Computed properties of LaY2Cd (P4/mmm)

LaY2Cd was derived from LaY2In (P4/mmm) by replacing In by Cd.

Structure relaxed by r2SCAN in our DFT code. Relaxed separately: PBEsol (our DFT code).

Computing times, on virtual CPUs of a shared AMD EPYC server
Method | k-points | One run
r2SCAN (our DFT code) | 11×11×5 | 34 s on 1 CPU
PBEsol (our DFT code) | 11×11×5 | 26 s on 1 CPU
r2SCAN+D3(BJ)-ATM (our DFT code) | 11×11×5 | 25 s on 1 CPU
TASK (VASP) | 11×11×5 | not given
HSE06 (our DFT code) | 9×9×4 | 33 s on 4 CPUs
One run is the wall time to compute the 4-atom cell from scratch, at fixed geometry with those k-points, plus any analysis of its bands, orbitals and charges, which differs between methods.

The plasma energy is the unscreened one, from the bands' slopes on the Fermi surface, which was sampled on a fine grid of its own, and not on the k-mesh. It is not the plasmon's energy, which is shifted by transitions between bands. Among metals that have been measured, Drude fits to optical data mostly come within 10% of such values for simple and noble metals. They are up to about 40% lower for transition metals and their compounds, and lower still for strongly correlated ones. The mean over directions is a root mean square. The product ρλ of resistivity and mean free path follows from the Fermi surface alone, which was sampled on a fine grid of its own, and not on the k-mesh. It assumes one mean free path λ for all electrons, and gives neither ρ nor λ by itself. The smaller it is, the less resistivity a thin film's or wire's surfaces add. As a guide to real films it is rough: among metals that have been measured, fits to resistivity against thickness match it for some, and are larger for most, at times tenfold. The mean over directions is a harmonic one, and can be far from the value in any one direction: here the values in the basal plane and along c differ by a factor of up to 1.6.

Method | Formation energy (eV/atom) | Volume per atom (Å³) | Drude plasma energy (mean over directions), in eV | Resistivity times mean free path, ρλ (mean over directions), in 10⁻¹⁶ Ω m²
r2SCAN | −0.178 | 30.97 | 3.49 | 14.8
PBEsol | −0.166 | 28.85 | 3.50 | 14.5

It has no band gap in r2SCAN, and the states at the Fermi level are mainly Y d and La d. It has none in HSE06 either.

At 0 K, PBEsol finds an imaginary vibration in a supercell of 128 atoms, which may only come from too few k-points.

Tetragonal, P4/mmm (No. 123), with a = 3.675 Å, c = 9.174 Å
Y 2h (1/2, 1/2, 0.291)
Cd 1b (0, 0, 1/2)
La 1a (0, 0, 0)